Relaxed structures: La2Si2O7

Biaxial strain was applied to La2Si2O7 in the (001) plane. Positive strain is tensile. The atoms and the rest of the lattice relaxed, so that the only stress is the imposed one.

La2Si2O7 (P21/m), relaxed in r2SCAN+D3(BJ)-ATM:
{"group": "P2_1/m", "cell": {"a": 5.103, "b": 8.658, "c": 7.592, "beta": 105.46}, "sites": [["La", "4f", 0.2577, 0.0033, 0.7486], ["O", "2e", 0.0536, 0.25, 0.8045], ["O", "2e", 0.4134, 0.75, 0.6756], ["O", "2e", 0.488, 0.75, 0.3375], ["O", "4f", 0.188, 0.091, 0.4127], ["O", "4f", 0.2919, 0.5941, 0.0461], ["Si", "2e", 0.2326, 0.75, 0.1455], ["Si", "2e", 0.3607, 0.25, 0.4376]]}

La2Si2O7 (P21/m), +0.5% biaxial strain in the (001) plane, relaxed in r2SCAN:
{"group": "P2_1/m", "cell": {"a": 5.155, "b": 8.72, "c": 7.573, "beta": 105.43}, "sites": [["La", "4f", 0.2561, 0.0036, 0.7487], ["O", "2e", 0.0474, 0.25, 0.8023], ["O", "2e", 0.4181, 0.75, 0.6773], ["O", "2e", 0.4917, 0.75, 0.3382], ["O", "4f", 0.185, 0.0924, 0.4123], ["O", "4f", 0.2948, 0.595, 0.0469], ["Si", "2e", 0.2362, 0.75, 0.1472], ["Si", "2e", 0.3577, 0.25, 0.4362]]}

La2Si2O7 (P21/m), +0.5% biaxial strain in the (001) plane, relaxed in PBEsol:
{"group": "P2_1/m", "cell": {"a": 5.146, "b": 8.639, "c": 7.561, "beta": 105.79}, "sites": [["La", "4f", 0.259, 0.0046, 0.748], ["O", "2e", 0.051, 0.25, 0.804], ["O", "2e", 0.4192, 0.75, 0.6785], ["O", "2e", 0.4935, 0.75, 0.3371], ["O", "4f", 0.1818, 0.0901, 0.412], ["O", "4f", 0.2946, 0.5929, 0.0448], ["Si", "2e", 0.2336, 0.75, 0.1446], ["Si", "2e", 0.3553, 0.25, 0.4349]]}

La2Si2O7 (P21/m), +1% biaxial strain in the (001) plane, relaxed in r2SCAN:
{"group": "P2_1/m", "cell": {"a": 5.181, "b": 8.763, "c": 7.542, "beta": 105.4}, "sites": [["La", "4f", 0.2557, 0.0039, 0.7486], ["O", "2e", 0.0447, 0.25, 0.801], ["O", "2e", 0.4208, 0.75, 0.6791], ["O", "2e", 0.4936, 0.75, 0.3389], ["O", "4f", 0.1833, 0.0932, 0.4113], ["O", "4f", 0.2959, 0.5956, 0.0473], ["Si", "2e", 0.2377, 0.75, 0.1481], ["Si", "2e", 0.3557, 0.25, 0.4346]]}

La2Si2O7 (P21/m), +1% biaxial strain in the (001) plane, relaxed in PBEsol:
{"group": "P2_1/m", "cell": {"a": 5.172, "b": 8.682, "c": 7.528, "beta": 105.75}, "sites": [["La", "4f", 0.2586, 0.0049, 0.7479], ["O", "2e", 0.0482, 0.25, 0.8027], ["O", "2e", 0.4219, 0.75, 0.6804], ["O", "2e", 0.4954, 0.75, 0.3379], ["O", "4f", 0.18, 0.091, 0.4111], ["O", "4f", 0.2958, 0.5935, 0.0453], ["Si", "2e", 0.2352, 0.75, 0.1457], ["Si", "2e", 0.3533, 0.25, 0.4333]]}

La2Si2O7 (P21/m), +1.5% biaxial strain in the (001) plane, relaxed in r2SCAN:
{"group": "P2_1/m", "cell": {"a": 5.207, "b": 8.806, "c": 7.512, "beta": 105.41}, "sites": [["La", "4f", 0.2554, 0.0041, 0.7486], ["O", "2e", 0.042, 0.25, 0.7999], ["O", "2e", 0.4235, 0.75, 0.6807], ["O", "2e", 0.4954, 0.75, 0.3395], ["O", "4f", 0.1815, 0.094, 0.4105], ["O", "4f", 0.297, 0.5962, 0.0476], ["Si", "2e", 0.239, 0.75, 0.1489], ["Si", "2e", 0.3538, 0.25, 0.4331]]}

La2Si2O7 (P21/m), +1.5% biaxial strain in the (001) plane, relaxed in PBEsol:
{"group": "P2_1/m", "cell": {"a": 5.198, "b": 8.725, "c": 7.496, "beta": 105.72}, "sites": [["La", "4f", 0.2581, 0.0052, 0.7479], ["O", "2e", 0.0454, 0.25, 0.8015], ["O", "2e", 0.4245, 0.75, 0.6821], ["O", "2e", 0.4974, 0.75, 0.3386], ["O", "4f", 0.1782, 0.0918, 0.4102], ["O", "4f", 0.2971, 0.5941, 0.0457], ["Si", "2e", 0.2368, 0.75, 0.1466], ["Si", "2e", 0.3513, 0.25, 0.4317]]}

La2Si2O7 (P21/m), +1.5% biaxial strain in the (001) plane, relaxed in r2SCAN+D3(BJ)-ATM:
{"group": "P2_1/m", "cell": {"a": 5.177, "b": 8.785, "c": 7.497, "beta": 105.36}, "sites": [["La", "4f", 0.2566, 0.0041, 0.7485], ["O", "2e", 0.0455, 0.25, 0.8004], ["O", "2e", 0.4216, 0.75, 0.6815], ["O", "2e", 0.4933, 0.75, 0.3399], ["O", "4f", 0.1828, 0.0934, 0.4099], ["O", "4f", 0.2953, 0.5958, 0.0474], ["Si", "2e", 0.2371, 0.75, 0.1485], ["Si", "2e", 0.3549, 0.25, 0.4328]]}

La2Si2O7 (P21/m), +1.5% biaxial strain in the (001) plane, other dimensions held, relaxed in r2SCAN:
{"group": "P2_1/m", "cell": {"a": 5.206, "b": 8.806, "c": 7.626, "beta": 105.78}, "sites": [["La", "4f", 0.2544, 0.0036, 0.7488], ["O", "2e", 0.042, 0.25, 0.803], ["O", "2e", 0.4225, 0.75, 0.6751], ["O", "2e", 0.4953, 0.75, 0.3369], ["O", "4f", 0.1819, 0.0941, 0.414], ["O", "4f", 0.2978, 0.5965, 0.0464], ["Si", "2e", 0.2391, 0.75, 0.1467], ["Si", "2e", 0.3557, 0.25, 0.4376]]}

La2Si2O7 (P21/m), +1.5% biaxial strain in the (001) plane, other dimensions held, relaxed in PBEsol:
{"group": "P2_1/m", "cell": {"a": 5.198, "b": 8.725, "c": 7.604, "beta": 106.08}, "sites": [["La", "4f", 0.2571, 0.0047, 0.7482], ["O", "2e", 0.0453, 0.25, 0.8042], ["O", "2e", 0.4236, 0.75, 0.6768], ["O", "2e", 0.4974, 0.75, 0.336], ["O", "4f", 0.1786, 0.092, 0.4136], ["O", "4f", 0.2977, 0.5944, 0.0444], ["Si", "2e", 0.2368, 0.75, 0.1445], ["Si", "2e", 0.3532, 0.25, 0.4359]]}
